Relaxed structures: Mg2NiCu3

In Mg2NiCu3, one Mg atom in 8 was replaced by Al, Ca or Zn. All runs used one cell of 24 atoms, in which the atoms and the lattice relaxed.

Mg2NiCu3 (R-3m), relaxed in HSE06:
{"group": "R-3m", "cell": {"a": 4.899, "c": 12.255}, "sites": [["Cu", "9d", 0, 0.5, 0.5], ["Mg", "6c", 0, 0, 0.3724], ["Ni", "3a", 0, 0, 0]]}

Al substituting for Mg in Mg2NiCu3 (R-3m), 1 in 8, relaxed in r2SCAN:
{"group": "R3m", "cell": {"a": 9.658, "c": 12.075}, "sites": [["Al", "3a", 0, 0, 0.6302], ["Cu", "9b", 0.0837, 0.1675, 0.1688], ["Cu", "9b", 0.1655, 0.0828, 0.8343], ["Cu", "18c", 0.001, 0.2487, 0.4981], ["Mg", "3a", 0, 0, 0.3745], ["Mg", "9b", 0.0004, 0.5002, 0.6273], ["Mg", "9b", 0.0024, 0.5012, 0.3726], ["Ni", "3a", 0, 0, 0.0027], ["Ni", "9b", 0.1731, 0.3463, 0.3318]]}

Al substituting for Mg in Mg2NiCu3 (R-3m), 1 in 8, relaxed in PBEsol:
{"group": "R3m", "cell": {"a": 9.636, "c": 12.031}, "sites": [["Al", "3a", 0, 0, 0.6303], ["Cu", "9b", 0.0837, 0.1675, 0.1689], ["Cu", "9b", 0.1656, 0.0828, 0.8345], ["Cu", "18c", 0.001, 0.2488, 0.4979], ["Mg", "3a", 0, 0, 0.3743], ["Mg", "9b", 0.0004, 0.5002, 0.6271], ["Mg", "9b", 0.0017, 0.5009, 0.3728], ["Ni", "3a", 0, 0, 0.0026], ["Ni", "9b", 0.1731, 0.3463, 0.3318]]}

Al substituting for Mg in Mg2NiCu3 (R-3m), 1 in 8, relaxed in HSE06:
{"group": "R3m", "cell": {"a": 9.738, "c": 12.255}, "sites": [["Al", "3a", 0, 0, 0.6301], ["Cu", "9b", 0.084, 0.168, 0.1714], ["Cu", "9b", 0.1654, 0.0827, 0.8371], ["Cu", "18c", 0.0013, 0.2492, 0.4954], ["Mg", "3a", 0, 0, 0.3742], ["Mg", "9b", 0.002, 0.501, 0.6278], ["Mg", "9b", 0.0042, 0.5021, 0.3722], ["Ni", "3a", 0, 0, 0.0056], ["Ni", "9b", 0.1773, 0.3546, 0.3307]]}

Ca substituting for Mg in Mg2NiCu3 (R-3m), 1 in 8, relaxed in r2SCAN:
{"group": "R3m", "cell": {"a": 9.792, "c": 12.157}, "sites": [["Ca", "3a", 0, 0, 0.6266], ["Cu", "9b", 0.0829, 0.1658, 0.1669], ["Cu", "9b", 0.1684, 0.0842, 0.8373], ["Cu", "18c", 0.0795, 0.4119, 0.1645], ["Mg", "3a", 0, 0, 0.3676], ["Mg", "9b", 0.0001, 0.5, 0.6267], ["Mg", "9b", 0.1711, 0.3422, 0.7084], ["Ni", "3a", 0, 0, 0.0007], ["Ni", "9b", 0.007, 0.5035, 0.0002]]}

Ca substituting for Mg in Mg2NiCu3 (R-3m), 1 in 8, relaxed in PBEsol:
{"group": "R3m", "cell": {"a": 9.757, "c": 12.109}, "sites": [["Ca", "3a", 0, 0, 0.6266], ["Cu", "9b", 0.0829, 0.1659, 0.1668], ["Cu", "9b", 0.1682, 0.0841, 0.8369], ["Cu", "18c", 0.0799, 0.4124, 0.1647], ["Mg", "3a", 0, 0, 0.3684], ["Mg", "9b", 0.0001, 0.5, 0.6266], ["Mg", "9b", 0.1705, 0.341, 0.7082], ["Ni", "3a", 0, 0, 0.0007], ["Ni", "9b", 0.006, 0.503, 0.0002]]}

Ca substituting for Mg in Mg2NiCu3 (R-3m), 1 in 8, relaxed in HSE06:
{"group": "R3m", "cell": {"a": 9.892, "c": 12.32}, "sites": [["Ca", "3a", 0, 0, 0.6274], ["Cu", "9b", 0.0828, 0.1656, 0.1669], ["Cu", "9b", 0.1683, 0.0842, 0.8376], ["Cu", "18c", 0.0794, 0.4117, 0.1643], ["Mg", "3a", 0, 0, 0.3672], ["Mg", "9b", 0.1668, 0.3336, 0.9603], ["Mg", "9b", 0.1718, 0.3437, 0.708], ["Ni", "3a", 0, 0, 0.001], ["Ni", "9b", 0.0077, 0.5038, 0.0001]]}

Zn substituting for Mg in Mg2NiCu3 (R-3m), 1 in 8, relaxed in r2SCAN:
{"group": "R3m", "cell": {"a": 9.66, "c": 12.063}, "sites": [["Cu", "9b", 0.0834, 0.1669, 0.1669], ["Cu", "9b", 0.1663, 0.0832, 0.8335], ["Cu", "18c", 0.0003, 0.2495, 0.4997], ["Mg", "3a", 0, 0, 0.3769], ["Mg", "9b", 0.0069, 0.5034, 0.3715], ["Mg", "9b", 0.1667, 0.3334, 0.9605], ["Ni", "3a", 0, 0, 0.0005], ["Ni", "9b", 0.1686, 0.3372, 0.3328], ["Zn", "3a", 0, 0, 0.6287]]}

Zn substituting for Mg in Mg2NiCu3 (R-3m), 1 in 8, relaxed in PBEsol:
{"group": "R3m", "cell": {"a": 9.634, "c": 12.024}, "sites": [["Cu", "9b", 0.0834, 0.1669, 0.1669], ["Cu", "9b", 0.1663, 0.0831, 0.8334], ["Cu", "18c", 0.0003, 0.2494, 0.4997], ["Mg", "3a", 0, 0, 0.3772], ["Mg", "9b", 0.0068, 0.5034, 0.3716], ["Mg", "9b", 0.1667, 0.3334, 0.9604], ["Ni", "3a", 0, 0, 0.0005], ["Ni", "9b", 0.1686, 0.3372, 0.3329], ["Zn", "3a", 0, 0, 0.6284]]}

Zn substituting for Mg in Mg2NiCu3 (R-3m), 1 in 8, relaxed in HSE06:
{"group": "R3m", "cell": {"a": 9.753, "c": 12.233}, "sites": [["Cu", "9b", 0.0835, 0.1669, 0.167], ["Cu", "9b", 0.1664, 0.0832, 0.8338], ["Cu", "18c", 0.0003, 0.2496, 0.4996], ["Mg", "3a", 0, 0, 0.376], ["Mg", "9b", 0.0002, 0.5001, 0.6278], ["Mg", "9b", 0.0074, 0.5037, 0.3709], ["Ni", "3a", 0, 0, 0.0005], ["Ni", "9b", 0.1686, 0.3371, 0.3329], ["Zn", "3a", 0, 0, 0.6285]]}
